Relaxed structures: K2PtC2

Films of K2PtC2 with (11-20) faces were cut to different thicknesses. Each has the bulk's composition, and bare surfaces. Indices refer to the conventional cell of the ordered crystal (P-3m1). The in-plane lattice was held at the bulk's, and all atoms relaxed.

The (11-20) surface of K2PtC2 (P-3m1), 5.1 Å film, relaxed in r2SCAN (VASP):
10
Lattice="5.1981 0 0 0 8.9009 0 0 0 15.5472" pbc="T T F"
K 4.281 2.236 6.153
K 0.917 6.665 6.153
C 0.635 0.001 7.755
Pt 2.599 0 7.756
C 4.563 4.45 7.792
C 0.635 4.451 7.792
Pt 2.599 4.45 7.791
C 4.563 8.9 7.755
K 0.917 2.214 9.394
K 4.281 6.687 9.394

The (11-20) surface of K2PtC2 (P-3m1), 10.2 Å film, relaxed in r2SCAN (VASP):
20
Lattice="5.1981 0 0 0 8.9009 0 0 0 20.6417" pbc="T T F"
K 4.253 1.778 6.446
K 0.945 7.122 6.446
C 0.633 4.407 6.767
Pt 2.599 4.45 6.768
C 4.565 4.494 6.767
Pt 2.599 0 8.74
C 0.635 0.009 8.758
C 4.563 8.892 8.758
K 1.208 2.981 9.236
K 3.99 5.919 9.236
K 3.99 1.469 11.406
K 1.208 7.432 11.406
C 4.563 4.441 11.884
C 0.635 4.46 11.884
Pt 2.599 4.45 11.902
Pt 2.599 0 13.874
C 4.565 0.044 13.874
C 0.633 8.857 13.874
K 0.945 2.672 14.196
K 4.253 6.229 14.196
